Relaxed structures: HfZrSe3Te

In HfZrSe3Te, every Hf atom was replaced by Ti, Sn or Pt. Each began in the structure of HfZrSe3Te, and the atoms and the lattice relaxed within its symmetry.

HfZrSe3Te (P3m1), relaxed in r2SCAN+rVV10 (our DFT code):
{"group": "P3m1", "cell": {"a": 3.814, "c": 12.746}, "sites": [["Hf", "1a", 0, 0, 0.0056], ["Se", "1b", "1/3", "2/3", 0.1258], ["Se", "1c", "2/3", "1/3", 0.3662], ["Se", "1c", "2/3", "1/3", 0.8853], ["Te", "1b", "1/3", "2/3", 0.6327], ["Zr", "1a", 0, 0, 0.4845]]}

HfZrSe3Te (P3m1), relaxed in LDA (GPAW):
{"group": "P3m1", "cell": {"a": 3.699, "c": 12.331}, "sites": [["Hf", "1a", 0, 0, 0.005], ["Se", "1b", "1/3", "2/3", 0.1313], ["Se", "1c", "2/3", "1/3", 0.3605], ["Se", "1c", "2/3", "1/3", 0.8785], ["Te", "1b", "1/3", "2/3", 0.64], ["Zr", "1a", 0, 0, 0.4847]]}

HfZrSe3Te (P3m1), relaxed in vdW-DF3-opt2 (Quantum ESPRESSO):
{"group": "P3m1", "cell": {"a": 3.775, "c": 12.685}, "sites": [["Hf", "1a", 0, 0, 0.0054], ["Se", "1b", "1/3", "2/3", 0.1283], ["Se", "1c", "2/3", "1/3", 0.3632], ["Se", "1c", "2/3", "1/3", 0.8822], ["Te", "1b", "1/3", "2/3", 0.6364], ["Zr", "1a", 0, 0, 0.4845]]}

HfZrSe3Te (P3m1), relaxed in rev-vdW-DF2 (CP2K):
{"group": "P3m1", "cell": {"a": 3.794, "c": 12.763}, "sites": [["Hf", "1a", 0, 0, 0.0056], ["Se", "1b", "1/3", "2/3", 0.1278], ["Se", "1c", "2/3", "1/3", 0.3637], ["Se", "1c", "2/3", "1/3", 0.8835], ["Te", "1b", "1/3", "2/3", 0.6353], ["Zr", "1a", 0, 0, 0.4841]]}

TiZrSe3Te (P3m1), relaxed in r2SCAN+rVV10 (our DFT code):
{"group": "P3m1", "cell": {"a": 3.709, "c": 12.584}, "sites": [["Se", "1b", "1/3", "2/3", 0.121], ["Se", "1c", "2/3", "1/3", 0.3604], ["Se", "1c", "2/3", "1/3", 0.8897], ["Te", "1b", "1/3", "2/3", 0.6391], ["Ti", "1a", 0, 0, 0.0054], ["Zr", "1a", 0, 0, 0.4844]]}

TiZrSe3Te (P3m1), relaxed in rVV10 (our DFT code):
{"group": "P3m1", "cell": {"a": 3.744, "c": 12.578}, "sites": [["Se", "1b", "1/3", "2/3", 0.1233], ["Se", "1c", "2/3", "1/3", 0.3579], ["Se", "1c", "2/3", "1/3", 0.8874], ["Te", "1b", "1/3", "2/3", 0.6417], ["Ti", "1a", 0, 0, 0.0054], ["Zr", "1a", 0, 0, 0.4842]]}

TiZrSe3Te (P3m1), relaxed in LDA (GPAW):
{"group": "P3m1", "cell": {"a": 3.594, "c": 12.02}, "sites": [["Se", "1b", "1/3", "2/3", 0.1269], ["Se", "1c", "2/3", "1/3", 0.3531], ["Se", "1c", "2/3", "1/3", 0.8814], ["Te", "1b", "1/3", "2/3", 0.6485], ["Ti", "1a", 0, 0, 0.0044], ["Zr", "1a", 0, 0, 0.4858]]}

TiZrSe3Te (P3m1), relaxed in vdW-DF3-opt2 (Quantum ESPRESSO):
{"group": "P3m1", "cell": {"a": 3.678, "c": 12.419}, "sites": [["Se", "1b", "1/3", "2/3", 0.1237], ["Se", "1c", "2/3", "1/3", 0.3571], ["Se", "1c", "2/3", "1/3", 0.8855], ["Te", "1b", "1/3", "2/3", 0.6437], ["Ti", "1a", 0, 0, 0.0048], ["Zr", "1a", 0, 0, 0.4851]]}

SnZrSe3Te (P3m1), relaxed in r2SCAN+rVV10 (our DFT code):
{"group": "P3m1", "cell": {"a": 3.855, "c": 12.717}, "sites": [["Se", "1b", "1/3", "2/3", 0.128], ["Se", "1c", "2/3", "1/3", 0.3682], ["Se", "1c", "2/3", "1/3", 0.8814], ["Sn", "1a", 0, 0, 0.0049], ["Te", "1b", "1/3", "2/3", 0.6325], ["Zr", "1a", 0, 0, 0.4851]]}

SnZrSe3Te (P3m1), relaxed in rVV10 (our DFT code):
{"group": "P3m1", "cell": {"a": 3.92, "c": 12.61}, "sites": [["Se", "1b", "1/3", "2/3", 0.1322], ["Se", "1c", "2/3", "1/3", 0.3665], ["Se", "1c", "2/3", "1/3", 0.8759], ["Sn", "1a", 0, 0, 0.0043], ["Te", "1b", "1/3", "2/3", 0.6358], ["Zr", "1a", 0, 0, 0.4852]]}

SnZrSe3Te (P3m1), relaxed in LDA (GPAW):
{"group": "P3m1", "cell": {"a": 3.775, "c": 12.192}, "sites": [["Se", "1b", "1/3", "2/3", 0.1334], ["Se", "1c", "2/3", "1/3", 0.3633], ["Se", "1c", "2/3", "1/3", 0.8736], ["Sn", "1a", 0, 0, 0.0039], ["Te", "1b", "1/3", "2/3", 0.64], ["Zr", "1a", 0, 0, 0.4857]]}

SnZrSe3Te (P3m1), relaxed in vdW-DF3-opt2 (Quantum ESPRESSO):
{"group": "P3m1", "cell": {"a": 3.851, "c": 12.545}, "sites": [["Se", "1b", "1/3", "2/3", 0.1316], ["Se", "1c", "2/3", "1/3", 0.3663], ["Se", "1c", "2/3", "1/3", 0.8759], ["Sn", "1a", 0, 0, 0.004], ["Te", "1b", "1/3", "2/3", 0.6365], ["Zr", "1a", 0, 0, 0.4857]]}

PtZrSe3Te (P3m1), relaxed in rVV10 (our DFT code):
{"group": "P3m1", "cell": {"a": 3.851, "c": 11.76}, "sites": [["Pt", "1a", 0, 0, 0.0042], ["Se", "1b", "1/3", "2/3", 0.115], ["Se", "1c", "2/3", "1/3", 0.3536], ["Se", "1c", "2/3", "1/3", 0.8939], ["Te", "1b", "1/3", "2/3", 0.6481], ["Zr", "1a", 0, 0, 0.4852]]}

PtZrSe3Te (P3m1), relaxed in LDA (GPAW):
{"group": "P3m1", "cell": {"a": 3.731, "c": 11.094}, "sites": [["Pt", "1a", 0, 0, 0.002], ["Se", "1b", "1/3", "2/3", 0.116], ["Se", "1c", "2/3", "1/3", 0.3486], ["Se", "1c", "2/3", "1/3", 0.8891], ["Te", "1b", "1/3", "2/3", 0.6569], ["Zr", "1a", 0, 0, 0.4874]]}

PtZrSe3Te (P3m1), relaxed in vdW-DF3-opt2 (Quantum ESPRESSO):
{"group": "P3m1", "cell": {"a": 3.79, "c": 11.562}, "sites": [["Pt", "1a", 0, 0, 0.0031], ["Se", "1b", "1/3", "2/3", 0.1143], ["Se", "1c", "2/3", "1/3", 0.3524], ["Se", "1c", "2/3", "1/3", 0.8928], ["Te", "1b", "1/3", "2/3", 0.6511], ["Zr", "1a", 0, 0, 0.4863]]}

PtZrSe3Te (P3m1), relaxed in rev-vdW-DF2 (CP2K):
{"group": "P3m1", "cell": {"a": 3.809, "c": 11.8}, "sites": [["Pt", "1a", 0, 0, 0.0054], ["Se", "1b", "1/3", "2/3", 0.1154], ["Se", "1c", "2/3", "1/3", 0.3532], ["Se", "1c", "2/3", "1/3", 0.8958], ["Te", "1b", "1/3", "2/3", 0.6461], ["Zr", "1a", 0, 0, 0.4841]]}

PtZrSe3Te (P3m1), held on the lattice of HfZrSe3Te, relaxed in r2SCAN+rVV10 (our DFT code):
{"group": "P3m1", "cell": {"a": 3.814, "c": 12.745}, "sites": [["Pt", "1a", 0, 0, 0.0071], ["Se", "1b", "1/3", "2/3", 0.1063], ["Se", "1c", "2/3", "1/3", 0.3637], ["Se", "1c", "2/3", "1/3", 0.908], ["Te", "1b", "1/3", "2/3", 0.632], ["Zr", "1a", 0, 0, 0.4829]]}

PtZrSe3Te (P3m1), held on the lattice of HfZrSe3Te, relaxed in rVV10 (our DFT code):
{"group": "P3m1", "cell": {"a": 3.848, "c": 12.739}, "sites": [["Pt", "1a", 0, 0, 0.0065], ["Se", "1b", "1/3", "2/3", 0.1098], ["Se", "1c", "2/3", "1/3", 0.3615], ["Se", "1c", "2/3", "1/3", 0.9033], ["Te", "1b", "1/3", "2/3", 0.6357], ["Zr", "1a", 0, 0, 0.4832]]}

PtZrSe3Te (P3m1), held on the lattice of HfZrSe3Te, relaxed in LDA (GPAW):
{"group": "P3m1", "cell": {"a": 3.699, "c": 12.331}, "sites": [["Pt", "1a", 0, 0, 0.0098], ["Se", "1b", "1/3", "2/3", 0.114], ["Se", "1c", "2/3", "1/3", 0.3544], ["Se", "1c", "2/3", "1/3", 0.9056], ["Te", "1b", "1/3", "2/3", 0.6362], ["Zr", "1a", 0, 0, 0.4799]]}

PtZrSe3Te (P3m1), held on the lattice of HfZrSe3Te, relaxed in vdW-DF3-opt2 (Quantum ESPRESSO):
{"group": "P3m1", "cell": {"a": 3.775, "c": 12.683}, "sites": [["Pt", "1a", 0, 0, 0.0078], ["Se", "1b", "1/3", "2/3", 0.1103], ["Se", "1c", "2/3", "1/3", 0.3596], ["Se", "1c", "2/3", "1/3", 0.9054], ["Te", "1b", "1/3", "2/3", 0.6349], ["Zr", "1a", 0, 0, 0.4819]]}
